LiAsF4 (C2/m)

LiAsF4 was modelled from CuSbCl4 (C2/m; itself made from CoCl2 by substitution) by replacing Sb by As, then replacing Cl by Br, then replacing Cu by Li, then replacing Br by F.

How was it computed?
The DFT code relaxed the cell in PBE+D3(BJ), with the DFT code's soft PAW datasets, plane waves to 420 eV, Gaussian smearing of 0.02 eV. A copy was also relaxed with r2SCAN+D3(BJ).

Computing times, on virtual CPUs of a shared Intel Xeon (Granite Rapids) server
Method | k-points | One run
PBE+D3(BJ) | 10×10×5 | 46 s on 1 CPU
r2SCAN+D3(BJ) | 10×10×5 | 37 s on 1 CPU
One run is the wall time to compute the 6-atom cell from scratch, at fixed geometry with those k-points, plus any analysis of its bands, orbitals and charges, which differs between methods.

The cell's proportions changed by 25% as it relaxed. A machine-learned potential finds that this structure, once disturbed, distorts and gains at least 116 meV per atom.

Where are the atoms?
The crystal is monoclinic (C2/m). Its primitive cell in JSON:
{"lattice_angstrom": [[4.4358, -1.6462, -0.1888], [4.4358, 1.6462, -0.1888], [-0.9717, 0.0, 5.4354]], "species": ["F", "F", "F", "F", "Li", "As"], "fractional": [[0.122, 0.122, 0.3859], [0.3983, 0.3983, 0.1419], [0.6017, 0.6017, 0.8581], [0.878, 0.878, 0.6141], [0.0, 0.0, 0.0], [0.5, 0.5, 0.5]]}

What is known of its stability?
At 0 K, PBE+D3(BJ) finds it unstable, with imaginary vibration at the zone centre (down to 239i cm⁻¹).

What does the calculation predict?
Property | Method and value
Band gap (eV) | PBE+D3(BJ) gives 2.65, r2SCAN+D3(BJ) gives 2.80
Formation energy (eV/atom) | PBE+D3(BJ) gives −2.199, r2SCAN+D3(BJ) gives −2.283
Volume per atom (Å³) | PBE+D3(BJ) gives 13.13, r2SCAN+D3(BJ) gives 12.29
Bulk modulus (GPa) | PBE+D3(BJ) gives 24, r2SCAN+D3(BJ) gives 32

In PBE+D3(BJ) the gap is indirect; the valence edge is mainly F p and As s; the conduction edge is mainly As p.